Monoclinic H3PSe4 from first principles

This crystal was built from H3PS4 (Cm) by replacing S by Se.

How was it computed?
The geometry is from r2SCAN+D3(BJ) (VASP, 520 eV cutoff) under symmetry constraints. Values from the hybrid HSE06+D3 (VASP) and rev-vdW-DF2 (VASP) follow a separate relaxation.

Computing times, on virtual CPUs of a shared AMD EPYC server
Method | k-points | One run
r2SCAN+D3(BJ) (VASP) | 5×5×6 | not given
r2SCAN+D3(BJ) (GPAW) | 5×5×6 | 2.6 min on 4 CPUs
rev-vdW-DF2 (VASP) | 5×5×6 | not given
GLLB-SC (GPAW) | 5×5×6 | 1.8 min on 2 CPUs
TASK (VASP) | 5×5×6 | not given
HSE06+D3 (VASP) | 3×3×3 | not given
r2SCANh (VASP) | 3×3×3 | not given
RPA@r2SCAN (VASP) | n/a | not given
One run is the wall time to compute the 8-atom cell from scratch, at fixed geometry with those k-points, plus any analysis of its bands, orbitals and charges, which differs between methods. Semilocal runs correct the energies, forces and stresses of HSE06+D3 (VASP) for a coarse k-mesh, and a single run's time leaves them out. The RPA's time for a cell covers about twenty starts of its program, on the primitive cell and several k-meshes, which count as one run.

A machine-learned potential finds that this structure, once disturbed, distorts and gains at least 29 meV per atom. The formation energy's elemental references include orthorhombic P. HSE06+D3 (VASP): In tests on layered crystals, this functional mostly had a layer's own lattice within 1%, but put the layers 2 to 3% too far apart. The HSE06+D3 k-mesh is coarse, which can put its gap about 0.05 eV off.

Where are the atoms?
The crystal is monoclinic (Cm). Its primitive cell in POSCAR format:
H3PSe4
1.0
3.4928 -5.39 -0.0731
3.4928 5.39 -0.0731
-2.7363 0 4.8616
H P Se
3 1 4
Direct
0.4554 0.4554 0.3158
0.0065 0.78 0.5003
0.78 0.0065 0.5003
0.996 0.996 0.9972
0.3019 0.3019 0.4249
0.7204 0.7204 0.0651
0.8538 0.1933 0.7861
0.1933 0.8538 0.7861

What is known of its stability?
At 0 K, the machine-learned potential MACE-MPA-0+D3(BJ) finds it unstable against strain. The RPA's numerical error is about 5 meV per atom in a crystal with a clear gap and 15 in one without, or at times three times that, so it doesn't resolve smaller differences. In RPA@r2SCAN (VASP), at the r2SCAN+D3(BJ) geometry, this crystal's formation energy from the elements is 0.035 eV/atom.

What does the calculation predict?
Property | r2SCAN+D3(BJ) | HSE06+D3 | rev-vdW-DF2
Band gap (eV) | 2.14 | 2.98 | 1.55
Formation energy (eV/atom) | 0.004 | n/a | 0.079
Volume per atom (Å³) | 22.61 | 24.26 | 22.27
Harmonic-mean electron mass (m_e) | n/a | 1.269 | n/a
Harmonic-mean hole mass (m_e) | 1.26 | n/a | 1.11

In r2SCAN+D3(BJ) the gap is indirect; the valence edge is mainly Se p; the conduction edge is mainly Se p and P s. In GPAW, r2SCAN+D3(BJ) gives a volume per atom of 22.12 Å³.